InGa4ScN6 (Pmm2)

InGa4ScN6 was modelled from Ga5AlN6 (Pmm2; itself made from GaN by substitution) by replacing Al by Sc, then replacing 20% of the Ga by In in an ordered pattern.

We optimised the atoms and lattice with plane-wave HSE06 in VASP, keeping the symmetry. For comparison we relaxed it with r2SCAN (VASP) and the machine-learned potential MACE-MPA-0.

Computing times, on virtual CPUs of a shared Intel Xeon server
Method | k-points | One run
HSE06 (VASP) | 4×2×3 | 14 min on 16 CPUs
r2SCAN (VASP) | 8×3×6 | 6.2 min on 2 CPUs
MACE-MPA-0 | n/a | under 1 s on 1 CPU
One run is the wall time to compute the 12-atom cell from scratch, at fixed geometry with those k-points, plus any analysis of its bands, orbitals and charges, which differs between methods. Semilocal runs correct the energies, forces and stresses of HSE06 (VASP) for a coarse k-mesh, and a single run's time leaves them out.

The HSE06 k-mesh is coarse, which can put its gap about 0.1 eV off.

data_InGa4ScN6
_symmetry_space_group_name_H-M 'Pmm2'
_symmetry_Int_Tables_number 25
_cell_length_a 3.272
_cell_length_b 9.863
_cell_length_c 4.644
_cell_angle_alpha 90
_cell_angle_beta 90
_cell_angle_gamma 90
loop_
_atom_site_label
_atom_site_fract_x
_atom_site_fract_y
_atom_site_fract_z
N1 0 0.1789 0.7339
N2 0.5 0.3257 0.237
N3 0 0.5 0.7729
N4 0.5 0 0.2902
Sc1 0.5 0.5 0.5008
In1 0 0 0.9984
Ga1 0.5 0.1705 0.4986
Ga2 0 0.3321 0.9993

At 0 K, MACE-MPA-0 finds no imaginary vibration in a supercell of 48 atoms. Its HSE06 energy of mixing from Ga5ScN6 and In5ScN6 in the Pmm2 structure is +15 meV/atom.

Property | Method and value
Band gap (eV) | HSE06 gives 2.46, r2SCAN gives 1.63
Formation energy (eV/atom) | HSE06 gives −0.642, r2SCAN gives −0.736, MACE-MPA-0 gives −0.572
Volume per atom (Å³) | HSE06 gives 12.49, r2SCAN gives 12.57, MACE-MPA-0 gives 12.75
Bulk modulus (GPa) | MACE-MPA-0 gives 139
Harmonic-mean electron mass (m_e) | r2SCAN gives 0.212
Harmonic-mean hole mass (m_e) | r2SCAN gives 0.53

In HSE06 the gap is direct; the valence edge is mainly N p; the conduction edge is mainly N s and Ga s.